Orthorhombic Hg3SiTe from first principles

Hg3SiTe was derived from Zn3CSe (Cmme; itself made from Zn3P2 by substitution) by replacing Se by Te, then replacing C by Si, then replacing Zn by Hg.

Method
VASP relaxed the cell in LDA, with PBE PAW potentials (Si, Te, Hg), a 450 eV cutoff, Gaussian smearing of 0.1 eV. A copy was also relaxed with the machine-learned potential MACE-MPA-0.

Computing times, on virtual CPUs of a shared server
Method | k-points | One run
LDA (VASP) | 9×7×6 | 1.9 min on 1 CPU
revTPSS (VASP) | 9×7×6 | 11 min on 2 CPUs
MACE-MPA-0 | n/a | under 1 s on 1 CPU
One run is the wall time to compute the 5-atom cell from scratch, at fixed geometry with those k-points, plus any analysis of its bands, orbitals and charges, which differs between methods.

The cell's proportions changed by 63% as it relaxed. A machine-learned potential finds that this structure, once disturbed, distorts and gains at least 57 meV per atom. The density of states is a broadened average over interpolated bands, and can be 20% or more from the value at the Fermi level itself.

Structure
The crystal is orthorhombic (Pmmm). Its primitive cell in extended XYZ format, in Å:
5
Lattice="3.0881 0 0 0 5.2366 0 0 0 7.4115" pbc="T T T"
Si 0 0 0
Hg 0 2.618 0
Hg 1.544 0 2.216
Hg 1.544 0 5.195
Te 1.544 2.618 3.706

Properties
Property | Method and value
Formation energy (eV/atom) | LDA gives 0.116, MACE-MPA-0 gives 0.175
Volume per atom (Å³) | LDA gives 23.97, MACE-MPA-0 gives 26.69
Bulk modulus (GPa) | MACE-MPA-0 gives 33
Density of states at E_F (states/eV per atom) | LDA gives 0.28
Highest phonon at Γ (cm⁻¹) | LDA gives 274, MACE-MPA-0 gives 214

It has no band gap in LDA. With 11×9×8 k-points in place of 9×7×6, LDA gives a density of states at E_F of 0.32 states/eV per atom.

Stability
At 0 K, LDA finds no imaginary vibration at the zone centre, though MACE-MPA-0 finds it unstable, with imaginary vibration in a supercell of 80 atoms (down to 157i cm⁻¹). In LDA it is unstable against its elements.